Crystal record: BaDy2NiS5 (I4/mcm)

The starting structure is that of BaPr2MnS5 (I4/mcm), with Pr replaced by Dy, and Mn replaced by Ni.

VASP relaxed the atoms and the lattice in PBE, with PBE PAW potentials (S, Ni_pv, Ba_sv_GW, Dy_3), a 520 eV cutoff, Gaussian smearing of 0.05 eV and 4×4×4 k-points along the computed cell's own vectors. The spins are collinear and spin–orbit coupling is left out, so no moment has an orbital part. An atom's moment is the part within a sphere round it, so the atoms' moments needn't add up to the cell's. In a test, such moments on V to Ni lay typically 0.2 to 0.4 μB from measured ordered moments. In a test, a search of spin orders like the one below ended with antiparallel spins for three in four known antiferromagnets, and with parallel ones for seven in eight ferromagnets.

Computing times, on virtual CPUs of a shared Intel Xeon server
Method | k-points | Work | Runs | Total CPU time
PBE (VASP) | 4×4×4 | 1 cell of 18 atoms, relaxed | 5 | 3.5 h
A total includes any relaxation, mostly from another method's geometry, and further runs for band edges, spin states, other properties or references, whose cells and meshes can differ.

The 4f electrons of Dy are frozen in the core, as in Dy³⁺, so no computed moment includes theirs. By Hund's rules the free ion has 10 μB, from spin and orbit together, and a crystal's field can lower that. The PBE formation energy is against the pure elements, each relaxed by the same method. It includes the fitted corrections of Wang et al. (2021) that the Materials Project uses: −0.503 eV for each S. In a test on known compounds, such values lay typically 0.05 eV per atom from measured enthalpies, and over 0.18 in one case of ten. It doesn't show whether the crystal is stable against other compounds.

The crystal is tetragonal (I4/mcm). Its 18-atom cell in fractional coordinates:
a, b, c = 8.624, 8.624, 8.624 Å; α, β, γ = 127.64°, 127.64°, 77.21°
S 0.9876 0.4876 0.2137
S 0.726 0.226 0.2137
S 0.0124 0.5124 0.7863
S 0.5124 0.726 0.5
S 0.226 0.0124 0.5
S 0.4876 0.274 0.5
S 0.774 0.9876 0.5
S 0.274 0.774 0.7863
S 0 0 0
S 0.5 0.5 0
Ni 0.25 0.75 0.5
Ni 0.75 0.25 0.5
Ba 0.75 0.75 0
Ba 0.25 0.25 0
Dy 0.8389 0.6611 0.5
Dy 0.6611 0.1611 0.8222
Dy 0.3389 0.8389 0.1778
Dy 0.1611 0.3389 0.5

Spin moments in μB, without the 4f electrons of Dy, in the same order of atoms:
PBE: 0.09 −0.09 −0.09 0.09 0.09 −0.09 −0.09 0.09 0.00 0.00 1.06 −1.06 0.00 0.00 0.00 0.00 0.00 0.00

Net spin moment of the 18-atom cell, without the 4f electrons of Dy: PBE gives 0.00 μB
Formation energy: PBE gives −1.934 eV/atom
Volume: PBE gives 21.68 Å³ per atom

In PBE the state given has antiparallel spins that cancel, and a gap at the computed k-points. Its spins started with sizes of 3 μB on Ni. The crystal was first relaxed from a start with parallel spins, and one other pattern of signs was then tried at that geometry. That lay 11 meV per atom of Ni below the first state, so it was relaxed in its turn and is the one given. The first had parallel spins, with a net moment of 4.00 μB for this cell. An order that wasn't tried may lie lower. The relaxation kept the symmetry of the atoms and their starting spins. Any distortions of under 0.02 Å were then averaged out.